Crystal record: YAlSi2O7 (C2/m)

YAlSi2O7 was modelled from YScSi2O7 (C2; itself made from Sc2Si2O7 by substitution) by rearranging the Sc and Y atoms into a pattern of space group C2, then replacing Sc by Al.

Method
The geometry is from PBE (VASP, 520 eV cutoff) under symmetry constraints. Single-point runs followed with the hybrid HSE06 (VASP). Values from the machine-learned potential MACE-MPA-0 follow a separate relaxation.

Computing times, on virtual CPUs of a shared server
Method | k-points | One run
PBE (VASP) | 4×3×3 | 4.8 min on 1 CPU
revTPSS (VASP) | 4×3×3 | 3.9 min on 4 CPUs
HSE06 (VASP) | 2×2×2 | 3.8 min on 12 CPUs
MACE-MPA-0 | n/a | under 1 s on 1 CPU
One run is the wall time to compute the 22-atom cell from scratch, at fixed geometry with those k-points, plus any analysis of its bands, orbitals and charges, which differs between methods.

Properties
Property | Method and value
Band gap (eV) | PBE gives 4.54, HSE06 gives 6.32
Formation energy (eV/atom) | PBE gives −3.048, MACE-MPA-0 gives −3.197
Volume per atom (Å³) | PBE gives 11.26, MACE-MPA-0 gives 11.34
Bulk modulus (GPa) | MACE-MPA-0 gives 139
Harmonic-mean electron mass (m_e) | PBE gives 0.498
Highest TO phonon at Γ (cm⁻¹) | PBE gives 999, MACE-MPA-0 gives 985

In PBE the gap is indirect; the valence edge is mainly O p.

Stability
At 0 K, PBE finds no imaginary vibration at the zone centre.

Structure
{"space_group": "C2/m (No. 12)", "abc_angstrom": [10.271, 8.277, 6.585], "angles": [90, 117.77, 90], "sites": [["O", "8j", 0.1138, 0.339, 0.4238], ["O", "8j", 0.389, 0.332, 0.1811], ["O", "4i", 0.195, 0, 0.184], ["O", "4i", 0.1315, 0, 0.51], ["O", "4i", 0.6361, 0, 0.0332], ["Si", "4i", 0.8017, 0, 0.0665], ["Si", "4i", 0.2813, 0, 0.4735], ["Al", "4h", 0, 0.1904, 0.5], ["Y", "4g", 0, 0.2864, 0]]}